Relaxed structures: Ba3CaTe4

In Ba3CaTe4, a fraction x of the Ba atoms was replaced by Sr. Every composition used one cell of 8 atoms with 3 of these sites, and the atoms and the lattice relaxed.

Ba3CaTe4 (Cmmm), relaxed in PBEsol+D3(BJ)-ATM (our DFT code):
{"group": "Cmmm", "cell": {"a": 9.471, "b": 13.391, "c": 4.737}, "sites": [["Ba", "2a", 0, 0, 0], ["Ba", "4f", 0.25, 0.25, 0.5], ["Ca", "2b", 0, 0.5, 0], ["Te", "4h", 0.2331, 0.5, 0.5], ["Te", "4i", 0, 0.259, 0]]}

Ba3CaTe4 (Cmmm), relaxed in r2SCAN+D3(BJ) (VASP):
{"group": "Cmmm", "cell": {"a": 9.708, "b": 13.722, "c": 4.853}, "sites": [["Ba", "2a", 0, 0, 0], ["Ba", "4f", 0.25, 0.25, 0.5], ["Ca", "2b", 0, 0.5, 0], ["Te", "4h", 0.2336, 0.5, 0.5], ["Te", "4i", 0, 0.2587, 0]]}

Ba3CaTe4 (Cmmm), relaxed in PBEsol+D3(BJ) (SIESTA):
{"group": "Cmmm", "cell": {"a": 9.479, "b": 13.4, "c": 4.74}, "sites": [["Ba", "2a", 0, 0, 0], ["Ba", "4f", 0.25, 0.25, 0.5], ["Ca", "2b", 0, 0.5, 0], ["Te", "4h", 0.2329, 0.5, 0.5], ["Te", "4i", 0, 0.2591, 0]]}

Ba2SrCaTe4 (Cmmm), relaxed in PBEsol (GPAW):
{"group": "Cmmm", "cell": {"a": 9.526, "b": 13.47, "c": 4.767}, "sites": [["Ba", "4f", 0.25, 0.25, 0.5], ["Ca", "2b", 0, 0.5, 0], ["Sr", "2a", 0, 0, 0], ["Te", "4h", 0.2417, 0.5, 0.5], ["Te", "4i", 0, 0.2545, 0]]}

Ba2SrCaTe4 (Cmmm), relaxed in r2SCAN (our DFT code):
{"group": "Cmmm", "cell": {"a": 9.665, "b": 13.663, "c": 4.834}, "sites": [["Ba", "4f", 0.25, 0.25, 0.5], ["Ca", "2b", 0, 0.5, 0], ["Sr", "2a", 0, 0, 0], ["Te", "4h", 0.242, 0.5, 0.5], ["Te", "4i", 0, 0.2544, 0]]}

Ba2SrCaTe4 (Cmmm), relaxed in PBEsol+D3(BJ)-ATM (our DFT code):
{"group": "Cmmm", "cell": {"a": 9.379, "b": 13.261, "c": 4.693}, "sites": [["Ba", "4f", 0.25, 0.25, 0.5], ["Ca", "2b", 0, 0.5, 0], ["Sr", "2a", 0, 0, 0], ["Te", "4h", 0.2415, 0.5, 0.5], ["Te", "4i", 0, 0.2547, 0]]}

Ba2SrCaTe4 (Cmmm), relaxed in r2SCAN+D3(BJ) (VASP):
{"group": "Cmmm", "cell": {"a": 9.607, "b": 13.581, "c": 4.806}, "sites": [["Ba", "4f", 0.25, 0.25, 0.5], ["Ca", "2b", 0, 0.5, 0], ["Sr", "2a", 0, 0, 0], ["Te", "4h", 0.2418, 0.5, 0.5], ["Te", "4i", 0, 0.2544, 0]]}

Ba2SrCaTe4 (Cmmm), relaxed in PBEsol+D3(BJ) (SIESTA):
{"group": "Cmmm", "cell": {"a": 9.39, "b": 13.274, "c": 4.696}, "sites": [["Ba", "4f", 0.25, 0.25, 0.5], ["Ca", "2b", 0, 0.5, 0], ["Sr", "2a", 0, 0, 0], ["Te", "4h", 0.2416, 0.5, 0.5], ["Te", "4i", 0, 0.2547, 0]]}

BaSr2CaTe4 (Cmmm), relaxed in PBEsol (GPAW):
{"group": "Cmmm", "cell": {"a": 9.363, "b": 13.237, "c": 4.681}, "sites": [["Ba", "2a", 0, 0, 0], ["Ca", "2b", 0, 0.5, 0], ["Sr", "4f", 0.25, 0.25, 0.5], ["Te", "4h", 0.2326, 0.5, 0.5], ["Te", "4i", 0, 0.2588, 0]]}

BaSr2CaTe4 (Cmmm), relaxed in PBEsol+D3(BJ)-ATM (our DFT code):
{"group": "Cmmm", "cell": {"a": 9.222, "b": 13.034, "c": 4.608}, "sites": [["Ba", "2a", 0, 0, 0], ["Ca", "2b", 0, 0.5, 0], ["Sr", "4f", 0.25, 0.25, 0.5], ["Te", "4h", 0.2326, 0.5, 0.5], ["Te", "4i", 0, 0.2588, 0]]}

Sr3CaTe4 (Cmmm), relaxed in HSE06 (our DFT code):
{"group": "Cmmm", "cell": {"a": 9.36, "b": 13.236, "c": 4.681}, "sites": [["Ca", "2b", 0, 0.5, 0], ["Sr", "2a", 0, 0, 0], ["Sr", "4f", 0.25, 0.25, 0.5], ["Te", "4h", 0.2418, 0.5, 0.5], ["Te", "4i", 0, 0.2541, 0]]}

Sr3CaTe4 (Cmmm), relaxed in PBEsol (GPAW):
{"group": "Cmmm", "cell": {"a": 9.243, "b": 13.071, "c": 4.624}, "sites": [["Ca", "2b", 0, 0.5, 0], ["Sr", "2a", 0, 0, 0], ["Sr", "4f", 0.25, 0.25, 0.5], ["Te", "4h", 0.2414, 0.5, 0.5], ["Te", "4i", 0, 0.2544, 0]]}

Sr3CaTe4 (Cmmm), relaxed in r2SCAN (our DFT code):
{"group": "Cmmm", "cell": {"a": 9.373, "b": 13.254, "c": 4.687}, "sites": [["Ca", "2b", 0, 0.5, 0], ["Sr", "2a", 0, 0, 0], ["Sr", "4f", 0.25, 0.25, 0.5], ["Te", "4h", 0.2417, 0.5, 0.5], ["Te", "4i", 0, 0.2542, 0]]}

Sr3CaTe4 (Cmmm), relaxed in PBEsol+D3(BJ)-ATM (our DFT code):
{"group": "Cmmm", "cell": {"a": 9.102, "b": 12.873, "c": 4.554}, "sites": [["Ca", "2b", 0, 0.5, 0], ["Sr", "2a", 0, 0, 0], ["Sr", "4f", 0.25, 0.25, 0.5], ["Te", "4h", 0.2413, 0.5, 0.5], ["Te", "4i", 0, 0.2544, 0]]}

Sr3CaTe4 (Cmmm), relaxed in r2SCAN+D3(BJ) (VASP):
{"group": "Cmmm", "cell": {"a": 9.322, "b": 13.18, "c": 4.659}, "sites": [["Ca", "2b", 0, 0.5, 0], ["Sr", "2a", 0, 0, 0], ["Sr", "4f", 0.25, 0.25, 0.5], ["Te", "4h", 0.2416, 0.5, 0.5], ["Te", "4i", 0, 0.2543, 0]]}

Sr3CaTe4 (Cmmm), relaxed in PBEsol+D3(BJ) (SIESTA):
{"group": "Cmmm", "cell": {"a": 9.112, "b": 12.886, "c": 4.558}, "sites": [["Ca", "2b", 0, 0.5, 0], ["Sr", "2a", 0, 0, 0], ["Sr", "4f", 0.25, 0.25, 0.5], ["Te", "4h", 0.2415, 0.5, 0.5], ["Te", "4i", 0, 0.2543, 0]]}
